Computed properties of B5N4Sb (I-4)

B5N4Sb was derived from B5N4P (I-4; itself made from BN by substitution) by replacing P by Sb.

The geometry is from r2SCAN (our DFT code, 500 eV cutoff) under symmetry constraints. Values from PBEsol (our DFT code) follow a separate relaxation.

Computing times, on virtual CPUs of a shared AMD EPYC server
Method | k-points | One run
r2SCAN (our DFT code) | 8×8×8 | 45 s on 1 CPU
r2SCAN (VASP) | 8×8×8 | not given
PBEsol (our DFT code) | 8×8×8 | 22 s on 1 CPU
r2SCAN+rVV10 (VASP) | 8×8×8 | not given
TASK (VASP) | 8×8×8 | not given
RS-DDH (VASP) | 4×4×4 | not given
HSE06 (VASP) | 4×4×4 | not given
One run is the wall time to compute the 10-atom cell from scratch, at fixed geometry with those k-points, plus any analysis of its bands, orbitals and charges, which differs between methods. One run of RS-DDH (VASP) leaves out the run for its permittivity.

Spin-orbit coupling is left out of the properties listed below, though the crystal holds Sb. For the thermal conductivity, force constants were fitted to randomly displaced supercells, with k-meshes of their own, for the phonons' Boltzmann equation with three-phonon, four-phonon and isotope scattering. The crystal is perfect, ordered and at its 0 K volume, and conduction and scattering by electrons are left out. With PBEsol, half of about 90 measured crystals came within a fifth and nine in ten within a factor of 1.7, not counting the softest and most anharmonic, for which no value is given. A random alloy can conduct several times less than an ordered one, and tens of times less if its masses differ widely.

Band gap (eV): r2SCAN gives 2.89, PBEsol gives 2.46
Formation energy (eV/atom): r2SCAN gives −0.101, PBEsol gives −0.188
Volume per atom (Å³): r2SCAN gives 8.01, PBEsol gives 7.86
Mean lattice thermal conductivity at 300 K (W/(m K)): PBEsol gives 20

In r2SCAN the gap is indirect; the valence edge is mainly N p, Sb p and B p; the conduction edge is mainly B p and N s. The tight-binding model GFN1-xTB disagrees on the band gap, giving 4.41 eV. The cohesive energies that follow leave out zero-point motion and spin-orbit coupling. Auxiliary-field quantum Monte Carlo (AFQMC, in our DFT code with VASP) gives a cohesive energy of 5.40 ± 0.07 eV/atom at the r2SCAN geometry, while PBEsol gives 6.00, r2SCAN gives 5.34, Hartree-Fock gives 3.14 and the RPA on Hartree-Fock's orbitals gives 4.97.

At 0 K, r2SCAN finds no imaginary vibration at the zone centre.

The crystal is tetragonal (I-4). Its primitive cell in JSON:
{"lattice_angstrom": [[-3.1713, 3.1713, 1.9907], [3.1713, -3.1713, 1.9907], [3.1713, 3.1713, -1.9907]], "species": ["B", "B", "B", "B", "B", "N", "N", "N", "N", "Sb"], "fractional": [[0.2857, 0.6589, 0.8519], [0.0, 0.0, 0.0], [0.807, 0.4338, 0.1481], [0.5662, 0.7143, 0.3732], [0.3411, 0.193, 0.6268], [0.1609, 0.4394, 0.0904], [0.9295, 0.8391, 0.2785], [0.5606, 0.651, 0.7215], [0.349, 0.0705, 0.9096], [0.75, 0.25, 0.5]]}